CdMg3O4 (Pm)

CdMg3O4 was modelled from CdZn3O4 (Pm; itself made from ZnO by substitution) by replacing Zn by Mg.

The geometry is from PBEsol (VASP, 520 eV cutoff) under symmetry constraints. Single-point runs followed with the hybrid HSE06 (our DFT code) and r2SCAN (our DFT code). Values from the machine-learned potential MACE-MPA-0 follow a separate relaxation.

Computing times, on virtual CPUs of a shared Intel Xeon (Granite Rapids) server
Method | k-points | One run
PBEsol (VASP) | 7×12×7 | not given
r2SCAN (our DFT code) | 7×12×7 | 2.4 min on 1 CPU
HSE06 (our DFT code) | 4×7×4 | 4.4 min on 1 CPU
MACE-MPA-0 | n/a | under 1 s on 1 CPU
One run is the wall time to compute the 8-atom cell from scratch, at fixed geometry with those k-points, plus any analysis of its bands, orbitals and charges, which differs between methods.

Band gap (eV): PBEsol gives 1.71, HSE06 gives 3.28, r2SCAN gives 2.30
Formation energy (eV/atom): PBEsol gives −2.268
Volume per atom (Å³): PBEsol gives 12.90, MACE-MPA-0 gives 13.25
Bulk modulus (GPa): MACE-MPA-0 gives 97
Harmonic-mean electron mass (m_e): PBEsol gives 0.289, r2SCAN gives 0.328
Harmonic-mean hole mass (m_e): PBEsol gives 1.19, r2SCAN gives 1.38

In PBEsol the gap is direct; the valence edge is mainly O p.

At 0 K, MACE-MPA-0 finds no imaginary vibration in a supercell of 32 atoms.

The crystal is monoclinic (Pm). Its primitive cell in POSCAR format:
CdMg3O4
1.0
5.2928 0 -0.0172
0 3.3326 0
-0.0181 0 5.8517
O Mg Cd
4 3 1
Direct
0.8761 0 0.3316
0.3724 0.5 0.1917
0.9166 0.5 0.8359
0.366 0 0.6377
0.4992 0 0.3311
0.9967 0.5 0.172
0.9969 0 0.6598
0.4974 0.5 0.8401

Mg has 4 O at 1.93 to 2.02 Å; Cd has 4 O at 2.16 to 2.22 Å.